Au5Zn4Ge (P4/mmm)

The starting structure is a calculated one from the Alexandria database (agm006031525).

How was it computed?
We optimised the atoms and lattice with plane-wave PBEsol in our DFT code, keeping the symmetry. For comparison we relaxed it with the hybrid HSE06 (our DFT code), r2SCAN (VASP) and the hybrid HISS (our DFT code).

Computing times, on virtual CPUs of a shared AMD EPYC server
Method | k-points | One run
PBEsol (our DFT code) | 11×11×2 | 54 s on 1 CPU
mBEEF (VASP) | 11×11×2 | not given
r2SCAN (VASP) | 11×11×2 | not given
HISS (our DFT code) | 10×10×2 | 44 s on 6 CPUs
HSE06 (our DFT code) | 10×10×2 | 36 s on 8 CPUs
One run is the wall time to compute the 10-atom cell from scratch, at fixed geometry with those k-points, plus any analysis of its bands, orbitals and charges, which differs between methods.

PBEsol: This metal's shear constants change too much with the k-mesh or smearing to give. HSE06 tends to make a metal's bands too wide and its moments too large, so a GGA is often nearer to measurement. HISS tends to make a metal's bands too wide and its moments too large, so a GGA is often nearer to measurement. HISS is a doubly range-separated hybrid on PBE, with exact exchange only at middle range. The density of states is a broadened average over interpolated bands, and can be 20% or more from the value at the Fermi level itself.

Where are the atoms?
The crystal is tetragonal (P4/mmm). Its primitive cell in extended XYZ format, in Å:
10
Lattice="3.1479 0 0 0 3.1479 0 0 0 15.9509" pbc="T T T"
Zn 1.574 1.574 1.552
Zn 1.574 1.574 14.399
Zn 1.574 1.574 4.632
Zn 1.574 1.574 11.319
Ge 1.574 1.574 7.975
Au 0 0 0
Au 0 0 3.105
Au 0 0 12.846
Au 0 0 6.181
Au 0 0 9.769

What does the calculation predict?
Property | Method and value
Formation energy (eV/atom) | PBEsol gives −0.153, HSE06 gives −0.149, r2SCAN gives −0.116
Volume per atom (Å³) | PBEsol gives 15.81, HSE06 gives 16.37, r2SCAN gives 16.19, HISS gives 16.21
Bulk modulus (GPa) | PBEsol gives 133
Density of states at E_F (states/eV per atom) | PBEsol gives 0.23, HSE06 gives 0.19, r2SCAN gives 0.22, HISS gives 0.19
Highest phonon at Γ (cm⁻¹) | PBEsol gives 165, HSE06 gives 158

It has no band gap in PBEsol. It has none in HISS or HSE06 either. The machine-learned potential SevenNet-0 has no result, as it relaxes the crystal to another structure.

What is known of its stability?
At 0 K, PBEsol finds no imaginary vibration at the zone centre.